Relaxed structures: MnFePdNi5

A uniaxial stress strained MnFePdNi5 along [010]. Positive strain is tensile. Indices refer to the conventional cell of the ordered crystal (Amm2). On the tetragonal axes of the simpler crystal in which Ni and Pd aren't told apart, [010] is of the type <110>. The atoms and the rest of the lattice relaxed, so that the only stress is the imposed one.

MnFePdNi5 (Amm2), -1.2% uniaxial strain along [010], spin-polarized, relaxed in PBE (VASP):
{"group": "Amm2", "cell": {"a": 3.629, "b": 7.155, "c": 7.309}, "sites": [["Fe", "2a", 0, 0, 0.5102], ["Mn", "2a", 0, 0, 0.9922], ["Ni", "2b", 0.5, 0, 0.7469], ["Ni", "4d", 0, 0.2425, 0.7492], ["Ni", "4e", 0.5, 0.2472, 0.5003], ["Pd", "2b", 0.5, 0, 0.2516]]}

MnFePdNi5 (Amm2), -2.4% uniaxial strain along [010], spin-polarized, relaxed in PBE (VASP):
{"group": "Amm2", "cell": {"a": 3.647, "b": 7.068, "c": 7.342}, "sites": [["Fe", "2a", 0, 0, 0.5094], ["Mn", "2a", 0, 0, 0.9928], ["Ni", "2b", 0.5, 0, 0.7472], ["Ni", "4d", 0, 0.2422, 0.7493], ["Ni", "4e", 0.5, 0.2471, 0.5003], ["Pd", "2b", 0.5, 0, 0.2513]]}

MnFePdNi5 (Amm2), -3.6% uniaxial strain along [010], spin-polarized, relaxed in PBE (VASP):
{"group": "Amm2", "cell": {"a": 3.666, "b": 6.981, "c": 7.378}, "sites": [["Fe", "2a", 0, 0, 0.5086], ["Mn", "2a", 0, 0, 0.9935], ["Ni", "2b", 0.5, 0, 0.7475], ["Ni", "4d", 0, 0.2419, 0.7493], ["Ni", "4e", 0.5, 0.2471, 0.5003], ["Pd", "2b", 0.5, 0, 0.2511]]}

MnFePdNi5 (Amm2), -3.6% uniaxial strain along [010], other dimensions held, spin-polarized, relaxed in PBE (VASP):
{"group": "Amm2", "cell": {"a": 3.612, "b": 6.981, "c": 7.278}, "sites": [["Fe", "2a", 0, 0, 0.5091], ["Mn", "2a", 0, 0, 0.9929], ["Ni", "2b", 0.5, 0, 0.7475], ["Ni", "4d", 0, 0.2423, 0.7493], ["Ni", "4e", 0.5, 0.2474, 0.5003], ["Pd", "2b", 0.5, 0, 0.2513]]}
